Relaxed structures: Cs3ClBr2

In Cs3ClBr2, every Cs atom was replaced by K or Rb. Each began in the structure of Cs3ClBr2, and the atoms and the lattice relaxed within its symmetry.

Cs3ClBr2 (P-3m1), relaxed in HSE06 (our DFT code):
{"group": "P-3m1", "cell": {"a": 5.121, "c": 12.566}, "sites": [["Br", "2d", "1/3", "2/3", 0.8283], ["Cl", "1b", 0, 0, 0.5], ["Cs", "1a", 0, 0, 0], ["Cs", "2d", "1/3", "2/3", 0.3432]]}

Cs3ClBr2 (P-3m1), relaxed in PBEsol (our DFT code):
{"group": "P-3m1", "cell": {"a": 5.012, "c": 12.304}, "sites": [["Br", "2d", "1/3", "2/3", 0.8281], ["Cl", "1b", 0, 0, 0.5], ["Cs", "1a", 0, 0, 0], ["Cs", "2d", "1/3", "2/3", 0.3437]]}

Cs3ClBr2 (P-3m1), relaxed in LDA (VASP):
{"group": "P-3m1", "cell": {"a": 4.901, "c": 12.027}, "sites": [["Br", "2d", "1/3", "2/3", 0.8277], ["Cl", "1b", 0, 0, 0.5], ["Cs", "1a", 0, 0, 0], ["Cs", "2d", "1/3", "2/3", 0.3446]]}

Cs3ClBr2 (P-3m1), relaxed in r2SCAN-L (VASP):
{"group": "P-3m1", "cell": {"a": 5.054, "c": 12.398}, "sites": [["Br", "2d", "1/3", "2/3", 0.8277], ["Cl", "1b", 0, 0, 0.5], ["Cs", "1a", 0, 0, 0], ["Cs", "2d", "1/3", "2/3", 0.3445]]}

K3ClBr2 (P-3m1), relaxed in HSE06 (our DFT code):
{"group": "P-3m1", "cell": {"a": 4.635, "c": 11.372}, "sites": [["Br", "2d", "1/3", "2/3", 0.8281], ["Cl", "1b", 0, 0, 0.5], ["K", "1a", 0, 0, 0], ["K", "2d", "1/3", "2/3", 0.3437]]}

K3ClBr2 (P-3m1), relaxed in PBEsol (our DFT code):
{"group": "P-3m1", "cell": {"a": 4.555, "c": 11.182}, "sites": [["Br", "2d", "1/3", "2/3", 0.828], ["Cl", "1b", 0, 0, 0.5], ["K", "1a", 0, 0, 0], ["K", "2d", "1/3", "2/3", 0.3439]]}

K3ClBr2 (P-3m1), relaxed in r2SCAN-L (VASP):
{"group": "P-3m1", "cell": {"a": 4.562, "c": 11.197}, "sites": [["Br", "2d", "1/3", "2/3", 0.8275], ["Cl", "1b", 0, 0, 0.5], ["K", "1a", 0, 0, 0], ["K", "2d", "1/3", "2/3", 0.3445]]}

K3ClBr2 (P-3m1), relaxed in LDA (SIESTA):
{"group": "P-3m1", "cell": {"a": 4.435, "c": 10.898}, "sites": [["Br", "2d", "1/3", "2/3", 0.8276], ["Cl", "1b", 0, 0, 0.5], ["K", "1a", 0, 0, 0], ["K", "2d", "1/3", "2/3", 0.3446]]}

Rb3ClBr2 (P-3m1), relaxed in PBEsol (our DFT code):
{"group": "P-3m1", "cell": {"a": 4.764, "c": 11.695}, "sites": [["Br", "2d", "1/3", "2/3", 0.8281], ["Cl", "1b", 0, 0, 0.5], ["Rb", "1a", 0, 0, 0], ["Rb", "2d", "1/3", "2/3", 0.3437]]}

Rb3ClBr2 (P-3m1), relaxed in r2SCAN (our DFT code):
{"group": "P-3m1", "cell": {"a": 4.822, "c": 11.821}, "sites": [["Br", "2d", "1/3", "2/3", 0.8279], ["Cl", "1b", 0, 0, 0.5], ["Rb", "1a", 0, 0, 0], ["Rb", "2d", "1/3", "2/3", 0.344]]}

Rb3ClBr2 (P-3m1), relaxed in LDA (VASP):
{"group": "P-3m1", "cell": {"a": 4.648, "c": 11.406}, "sites": [["Br", "2d", "1/3", "2/3", 0.8277], ["Cl", "1b", 0, 0, 0.5], ["Rb", "1a", 0, 0, 0], ["Rb", "2d", "1/3", "2/3", 0.3445]]}

Rb3ClBr2 (P-3m1), relaxed in r2SCAN-L (VASP):
{"group": "P-3m1", "cell": {"a": 4.774, "c": 11.706}, "sites": [["Br", "2d", "1/3", "2/3", 0.8277], ["Cl", "1b", 0, 0, 0.5], ["Rb", "1a", 0, 0, 0], ["Rb", "2d", "1/3", "2/3", 0.3445]]}

Rb3ClBr2 (P-3m1), held on the lattice of Cs3ClBr2, relaxed in HSE06 (our DFT code):
{"group": "P-3m1", "cell": {"a": 5.121, "c": 12.566}, "sites": [["Br", "2d", "1/3", "2/3", 0.829], ["Cl", "1b", 0, 0, 0.5], ["Rb", "1a", 0, 0, 0], ["Rb", "2d", "1/3", "2/3", 0.3419]]}

Rb3ClBr2 (P-3m1), held on the lattice of Cs3ClBr2, relaxed in PBEsol (our DFT code):
{"group": "P-3m1", "cell": {"a": 5.012, "c": 12.304}, "sites": [["Br", "2d", "1/3", "2/3", 0.8289], ["Cl", "1b", 0, 0, 0.5], ["Rb", "1a", 0, 0, 0], ["Rb", "2d", "1/3", "2/3", 0.3422]]}

Rb3ClBr2 (P-3m1), held on the lattice of Cs3ClBr2, relaxed in r2SCAN (our DFT code):
{"group": "P-3m1", "cell": {"a": 5.098, "c": 12.495}, "sites": [["Br", "2d", "1/3", "2/3", 0.8287], ["Cl", "1b", 0, 0, 0.5], ["Rb", "1a", 0, 0, 0], ["Rb", "2d", "1/3", "2/3", 0.3423]]}

Rb3ClBr2 (P-3m1), held on the lattice of Cs3ClBr2, relaxed in r2SCAN-L (VASP):
{"group": "P-3m1", "cell": {"a": 5.055, "c": 12.395}, "sites": [["Br", "2d", "1/3", "2/3", 0.8285], ["Cl", "1b", 0, 0, 0.5], ["Rb", "1a", 0, 0, 0], ["Rb", "2d", "1/3", "2/3", 0.3428]]}

Rb3ClBr2 (P-3m1), held on the lattice of Cs3ClBr2, relaxed in LDA (SIESTA):
{"group": "P-3m1", "cell": {"a": 4.88, "c": 11.982}, "sites": [["Br", "2d", "1/3", "2/3", 0.8284], ["Cl", "1b", 0, 0, 0.5], ["Rb", "1a", 0, 0, 0], ["Rb", "2d", "1/3", "2/3", 0.343]]}
